Relaxed structures: GeBi2S2Te2

In GeBi2S2Te2 at 0.5 GPa, every Bi atom was replaced by Sc, As or In. Each began in the structure of GeBi2S2Te2, and the atoms and the lattice relaxed at 0.5 GPa within its symmetry.

GeBi2S2Te2 (Pmm2), at 0.5 GPa, relaxed in r2SCAN:
{"group": "Pmm2", "cell": {"a": 5.843, "b": 6.036, "c": 12.172}, "sites": [["Bi", "1a", 0, 0, 0.4749], ["Bi", "1b", 0, 0.5, 0.2341], ["Bi", "1c", 0.5, 0, 0.7604], ["Bi", "1d", 0.5, 0.5, 0.9791], ["Ge", "1a", 0, 0, 0.9681], ["Ge", "1d", 0.5, 0.5, 0.4576], ["S", "1a", 0, 0, 0.781], ["S", "1b", 0, 0.5, 0.0136], ["S", "1d", 0.5, 0.5, 0.2694], ["S", "1d", 0.5, 0.5, 0.773], ["Te", "1a", 0, 0, 0.2401], ["Te", "1b", 0, 0.5, 0.5129], ["Te", "1c", 0.5, 0, 0.0222], ["Te", "1c", 0.5, 0, 0.5135]]}

GeBi2S2Te2 (Pmm2), at 0.5 GPa, relaxed in PBEsol:
{"group": "Pmm2", "cell": {"a": 5.803, "b": 5.968, "c": 11.498}, "sites": [["Bi", "1a", 0, 0, 0.5029], ["Bi", "1b", 0, 0.5, 0.2417], ["Bi", "1c", 0.5, 0, 0.7522], ["Bi", "1d", 0.5, 0.5, 0.9775], ["Ge", "1a", 0, 0, 0.9733], ["Ge", "1d", 0.5, 0.5, 0.4634], ["S", "1a", 0, 0, 0.7699], ["S", "1b", 0, 0.5, 0.0065], ["S", "1d", 0.5, 0.5, 0.2614], ["S", "1d", 0.5, 0.5, 0.7568], ["Te", "1a", 0, 0, 0.2477], ["Te", "1b", 0, 0.5, 0.5293], ["Te", "1c", 0.5, 0, 0.0308], ["Te", "1c", 0.5, 0, 0.4865]]}

GeBi2S2Te2 (Pmm2), at 0.5 GPa, relaxed in r2SCAN+D3(BJ):
{"group": "Pmm2", "cell": {"a": 5.846, "b": 6.007, "c": 11.816}, "sites": [["Bi", "1a", 0, 0, 0.4884], ["Bi", "1b", 0, 0.5, 0.2371], ["Bi", "1c", 0.5, 0, 0.7559], ["Bi", "1d", 0.5, 0.5, 0.979], ["Ge", "1a", 0, 0, 0.9669], ["Ge", "1d", 0.5, 0.5, 0.4598], ["S", "1a", 0, 0, 0.7736], ["S", "1b", 0, 0.5, 0.01], ["S", "1d", 0.5, 0.5, 0.2658], ["S", "1d", 0.5, 0.5, 0.7662], ["Te", "1a", 0, 0, 0.2458], ["Te", "1b", 0, 0.5, 0.5232], ["Te", "1c", 0.5, 0, 0.0264], ["Te", "1c", 0.5, 0, 0.5019]]}

GeBi2S2Te2 (Pmm2), at 0.5 GPa, relaxed in HSE06:
{"group": "Pmm2", "cell": {"a": 5.805, "b": 6.012, "c": 12.299}, "sites": [["Bi", "1a", 0, 0, 0.4684], ["Bi", "1b", 0, 0.5, 0.2324], ["Bi", "1c", 0.5, 0, 0.7636], ["Bi", "1d", 0.5, 0.5, 0.9803], ["Ge", "1a", 0, 0, 0.9699], ["Ge", "1d", 0.5, 0.5, 0.455], ["S", "1a", 0, 0, 0.7849], ["S", "1b", 0, 0.5, 0.0153], ["S", "1d", 0.5, 0.5, 0.2683], ["S", "1d", 0.5, 0.5, 0.7776], ["Te", "1a", 0, 0, 0.2372], ["Te", "1b", 0, 0.5, 0.5062], ["Te", "1c", 0.5, 0, 0.0217], ["Te", "1c", 0.5, 0, 0.5193]]}

GeSc2S2Te2 (Pmm2), at 0.5 GPa, relaxed in r2SCAN:
{"group": "Pmm2", "cell": {"a": 5.586, "b": 5.677, "c": 11.076}, "sites": [["Ge", "1a", 0, 0, 0.9764], ["Ge", "1d", 0.5, 0.5, 0.4493], ["S", "1a", 0, 0, 0.7557], ["S", "1b", 0, 0.5, 0.0094], ["S", "1d", 0.5, 0.5, 0.237], ["S", "1d", 0.5, 0.5, 0.7743], ["Sc", "1a", 0, 0, 0.5259], ["Sc", "1b", 0, 0.5, 0.2366], ["Sc", "1c", 0.5, 0, 0.7595], ["Sc", "1d", 0.5, 0.5, 0.9905], ["Te", "1a", 0, 0, 0.2616], ["Te", "1b", 0, 0.5, 0.505], ["Te", "1c", 0.5, 0, 0.0169], ["Te", "1c", 0.5, 0, 0.5018]]}

GeSc2S2Te2 (Pmm2), at 0.5 GPa, relaxed in PBEsol:
{"group": "Pmm2", "cell": {"a": 5.511, "b": 5.613, "c": 10.854}, "sites": [["Ge", "1a", 0, 0, 0.9809], ["Ge", "1d", 0.5, 0.5, 0.4541], ["S", "1a", 0, 0, 0.7558], ["S", "1b", 0, 0.5, 0.0063], ["S", "1d", 0.5, 0.5, 0.2354], ["S", "1d", 0.5, 0.5, 0.7675], ["Sc", "1a", 0, 0, 0.5274], ["Sc", "1b", 0, 0.5, 0.2368], ["Sc", "1c", 0.5, 0, 0.7588], ["Sc", "1d", 0.5, 0.5, 0.9883], ["Te", "1a", 0, 0, 0.2603], ["Te", "1b", 0, 0.5, 0.5102], ["Te", "1c", 0.5, 0, 0.0217], ["Te", "1c", 0.5, 0, 0.4965]]}

GeSc2S2Te2 (Pmm2), at 0.5 GPa, relaxed in r2SCAN+D3(BJ):
{"group": "Pmm2", "cell": {"a": 5.551, "b": 5.647, "c": 10.964}, "sites": [["Ge", "1a", 0, 0, 0.9779], ["Ge", "1d", 0.5, 0.5, 0.4521], ["S", "1a", 0, 0, 0.7558], ["S", "1b", 0, 0.5, 0.0079], ["S", "1d", 0.5, 0.5, 0.2375], ["S", "1d", 0.5, 0.5, 0.7713], ["Sc", "1a", 0, 0, 0.5257], ["Sc", "1b", 0, 0.5, 0.2374], ["Sc", "1c", 0.5, 0, 0.7587], ["Sc", "1d", 0.5, 0.5, 0.9897], ["Te", "1a", 0, 0, 0.2605], ["Te", "1b", 0, 0.5, 0.508], ["Te", "1c", 0.5, 0, 0.0183], ["Te", "1c", 0.5, 0, 0.4991]]}

GeSc2S2Te2 (Pmm2), at 0.5 GPa, relaxed in HSE06:
{"group": "Pmm2", "cell": {"a": 5.583, "b": 5.666, "c": 11.041}, "sites": [["Ge", "1a", 0, 0, 0.9799], ["Ge", "1d", 0.5, 0.5, 0.4495], ["S", "1a", 0, 0, 0.7553], ["S", "1b", 0, 0.5, 0.0089], ["S", "1d", 0.5, 0.5, 0.2356], ["S", "1d", 0.5, 0.5, 0.7744], ["Sc", "1a", 0, 0, 0.5273], ["Sc", "1b", 0, 0.5, 0.2354], ["Sc", "1c", 0.5, 0, 0.7596], ["Sc", "1d", 0.5, 0.5, 0.9904], ["Te", "1a", 0, 0, 0.2617], ["Te", "1b", 0, 0.5, 0.503], ["Te", "1c", 0.5, 0, 0.0176], ["Te", "1c", 0.5, 0, 0.5014]]}

GeAs2S2Te2 (Pmm2), at 0.5 GPa, relaxed in r2SCAN:
{"group": "Pmm2", "cell": {"a": 5.517, "b": 5.637, "c": 11.37}, "sites": [["As", "1a", 0, 0, 0.4788], ["As", "1b", 0, 0.5, 0.225], ["As", "1c", 0.5, 0, 0.7628], ["As", "1d", 0.5, 0.5, 0.9722], ["Ge", "1a", 0, 0, 0.9671], ["Ge", "1d", 0.5, 0.5, 0.4533], ["S", "1a", 0, 0, 0.7706], ["S", "1b", 0, 0.5, 0.0223], ["S", "1d", 0.5, 0.5, 0.2558], ["S", "1d", 0.5, 0.5, 0.7809], ["Te", "1a", 0, 0, 0.2523], ["Te", "1b", 0, 0.5, 0.5186], ["Te", "1c", 0.5, 0, 0.0218], ["Te", "1c", 0.5, 0, 0.5185]]}

GeAs2S2Te2 (Pmm2), at 0.5 GPa, relaxed in PBEsol:
{"group": "Pmm2", "cell": {"a": 5.458, "b": 5.567, "c": 11.046}, "sites": [["As", "1a", 0, 0, 0.4863], ["As", "1b", 0, 0.5, 0.2295], ["As", "1c", 0.5, 0, 0.7634], ["As", "1d", 0.5, 0.5, 0.9748], ["Ge", "1a", 0, 0, 0.9679], ["Ge", "1d", 0.5, 0.5, 0.4559], ["S", "1a", 0, 0, 0.7637], ["S", "1b", 0, 0.5, 0.0167], ["S", "1d", 0.5, 0.5, 0.2507], ["S", "1d", 0.5, 0.5, 0.7752], ["Te", "1a", 0, 0, 0.251], ["Te", "1b", 0, 0.5, 0.5226], ["Te", "1c", 0.5, 0, 0.0289], ["Te", "1c", 0.5, 0, 0.5134]]}

GeAs2S2Te2 (Pmm2), at 0.5 GPa, relaxed in r2SCAN+D3(BJ):
{"group": "Pmm2", "cell": {"a": 5.484, "b": 5.6, "c": 11.187}, "sites": [["As", "1a", 0, 0, 0.482], ["As", "1b", 0, 0.5, 0.2264], ["As", "1c", 0.5, 0, 0.7617], ["As", "1d", 0.5, 0.5, 0.9723], ["Ge", "1a", 0, 0, 0.9676], ["Ge", "1d", 0.5, 0.5, 0.4556], ["S", "1a", 0, 0, 0.7682], ["S", "1b", 0, 0.5, 0.0196], ["S", "1d", 0.5, 0.5, 0.255], ["S", "1d", 0.5, 0.5, 0.7775], ["Te", "1a", 0, 0, 0.2519], ["Te", "1b", 0, 0.5, 0.5225], ["Te", "1c", 0.5, 0, 0.0246], ["Te", "1c", 0.5, 0, 0.5152]]}

GeAs2S2Te2 (Pmm2), at 0.5 GPa, relaxed in HSE06:
{"group": "Pmm2", "cell": {"a": 5.488, "b": 5.606, "c": 11.335}, "sites": [["As", "1a", 0, 0, 0.4791], ["As", "1b", 0, 0.5, 0.2249], ["As", "1c", 0.5, 0, 0.7641], ["As", "1d", 0.5, 0.5, 0.9739], ["Ge", "1a", 0, 0, 0.9674], ["Ge", "1d", 0.5, 0.5, 0.452], ["S", "1a", 0, 0, 0.7699], ["S", "1b", 0, 0.5, 0.0221], ["S", "1d", 0.5, 0.5, 0.2536], ["S", "1d", 0.5, 0.5, 0.7823], ["Te", "1a", 0, 0, 0.2524], ["Te", "1b", 0, 0.5, 0.516], ["Te", "1c", 0.5, 0, 0.0224], ["Te", "1c", 0.5, 0, 0.5198]]}

GeIn2S2Te2 (Pmm2), at 0.5 GPa, relaxed in r2SCAN:
{"group": "Pmm2", "cell": {"a": 5.571, "b": 5.622, "c": 11.668}, "sites": [["Ge", "1a", 0, 0, 0.0153], ["Ge", "1d", 0.5, 0.5, 0.5596], ["In", "1a", 0, 0, 0.4391], ["In", "1b", 0, 0.5, 0.2375], ["In", "1c", 0.5, 0, 0.7816], ["In", "1d", 0.5, 0.5, 0.0474], ["S", "1a", 0, 0, 0.2189], ["S", "1c", 0.5, 0, 0.9993], ["S", "1d", 0.5, 0.5, 0.2563], ["S", "1d", 0.5, 0.5, 0.7499], ["Te", "1a", 0, 0, 0.7198], ["Te", "1b", 0, 0.5, 0.4999], ["Te", "1b", 0, 0.5, 0.9694], ["Te", "1c", 0.5, 0, 0.5059]]}

GeIn2S2Te2 (Pmm2), at 0.5 GPa, relaxed in PBEsol:
{"group": "Pmm2", "cell": {"a": 5.525, "b": 5.57, "c": 11.362}, "sites": [["Ge", "1a", 0, 0, 0.9972], ["Ge", "1d", 0.5, 0.5, 0.4416], ["In", "1a", 0, 0, 0.5644], ["In", "1b", 0, 0.5, 0.2196], ["In", "1c", 0.5, 0, 0.7624], ["In", "1d", 0.5, 0.5, 0.9507], ["S", "1a", 0, 0, 0.7861], ["S", "1b", 0, 0.5, 0.9975], ["S", "1d", 0.5, 0.5, 0.243], ["S", "1d", 0.5, 0.5, 0.7343], ["Te", "1a", 0, 0, 0.2776], ["Te", "1b", 0, 0.5, 0.4986], ["Te", "1c", 0.5, 0, 0.0388], ["Te", "1c", 0.5, 0, 0.4882]]}

GeIn2S2Te2 (Pmm2), at 0.5 GPa, relaxed in r2SCAN+D3(BJ):
{"group": "Pmm2", "cell": {"a": 5.574, "b": 5.577, "c": 11.468}, "sites": [["Ge", "1a", 0, 0, 0.9889], ["Ge", "1d", 0.5, 0.5, 0.4424], ["In", "1a", 0, 0, 0.5594], ["In", "1b", 0, 0.5, 0.2207], ["In", "1c", 0.5, 0, 0.7619], ["In", "1d", 0.5, 0.5, 0.9533], ["S", "1a", 0, 0, 0.7816], ["S", "1b", 0, 0.5, 0.9999], ["S", "1d", 0.5, 0.5, 0.2481], ["S", "1d", 0.5, 0.5, 0.7408], ["Te", "1a", 0, 0, 0.2771], ["Te", "1b", 0, 0.5, 0.4977], ["Te", "1c", 0.5, 0, 0.0323], ["Te", "1c", 0.5, 0, 0.496]]}

GeIn2S2Te2 (Pmm2), at 0.5 GPa, relaxed in HSE06:
{"group": "Pmm2", "cell": {"a": 5.448, "b": 5.637, "c": 11.805}, "sites": [["Ge", "1a", 0, 0, 0.0126], ["Ge", "1d", 0.5, 0.5, 0.5655], ["In", "1a", 0, 0, 0.4313], ["In", "1b", 0, 0.5, 0.2351], ["In", "1c", 0.5, 0, 0.7877], ["In", "1d", 0.5, 0.5, 0.0493], ["S", "1a", 0, 0, 0.2167], ["S", "1c", 0.5, 0, 0.0017], ["S", "1d", 0.5, 0.5, 0.2553], ["S", "1d", 0.5, 0.5, 0.752], ["Te", "1a", 0, 0, 0.7172], ["Te", "1b", 0, 0.5, 0.4972], ["Te", "1b", 0, 0.5, 0.9648], ["Te", "1c", 0.5, 0, 0.5135]]}
